Computed properties of Lu2BiSbO6 (R3)

This crystal was built from LuBiO3 (R3c) by replacing 50% of the Bi by Sb in an ordered pattern.

How was it computed?
Our DFT code relaxed the cell in r2SCAN, with our DFT code's soft PAW datasets, plane waves to 500 eV, Gaussian smearing of 0.02 eV. That geometry also served for the hybrid HSE06 (our DFT code).

Computing times, on virtual CPUs of a shared AMD EPYC server
Method | k-points | One run
r2SCAN (our DFT code) | 5×5×5 | 67 s on 1 CPU
r2SCAN (our DFT code, second run) | 5×5×5 | 34 s on 1 CPU
DD-r2SCANH (VASP) | 3×3×3 | not given
HSE06 (our DFT code) | 3×3×3 | 49 s on 1 CPU
One run is the wall time to compute the 10-atom cell from scratch, at fixed geometry with those k-points, plus any analysis of its bands, orbitals and charges, which differs between methods. One run of DD-r2SCANH (VASP) leaves out the run for its permittivity.

Spin-orbit coupling is left out of the properties listed below, though the crystal holds Bi and Sb.

What does the calculation predict?
Band gap (eV): r2SCAN gives 3.62, HSE06 gives 4.43
Formation energy (eV/atom): r2SCAN gives −2.546
Volume per atom (Å³): r2SCAN gives 16.71
Mean static permittivity: r2SCAN gives 9.7

In r2SCAN the gap is indirect; the valence edge is mainly O p. In VASP, PBEsol gives a mean static permittivity of 17.3 (while in our DFT code it gives 15.9). PBEsol in our DFT code disagrees on the mean static permittivity, giving 15.9. Local-orbital PBEsol in the program CP2K disagrees on the volume per atom, giving 15.07 Å³.

What is known of its stability?
At 0 K, r2SCAN finds no imaginary vibration at the zone centre. Its r2SCAN energy of mixing from LuBiO3 and LuSbO3 in the R3c structure is +13 meV/atom.

Where are the atoms?
The crystal is trigonal (R3). Its primitive cell in JSON:
{"lattice_angstrom": [[3.048, 1.7598, 5.1912], [-3.048, 1.7598, 5.1912], [0.0, -3.5196, 5.1912]], "species": ["O", "O", "O", "O", "O", "O", "Lu", "Lu", "Sb", "Bi"], "fractional": [[0.222, 0.2591, 0.6892], [0.2591, 0.6892, 0.222], [0.6892, 0.222, 0.2591], [0.1821, 0.7628, 0.7193], [0.7193, 0.1821, 0.7628], [0.7628, 0.7193, 0.1821], [0.0021, 0.0021, 0.0021], [0.4976, 0.4976, 0.4976], [0.8077, 0.8077, 0.8077], [0.2999, 0.2999, 0.2999]]}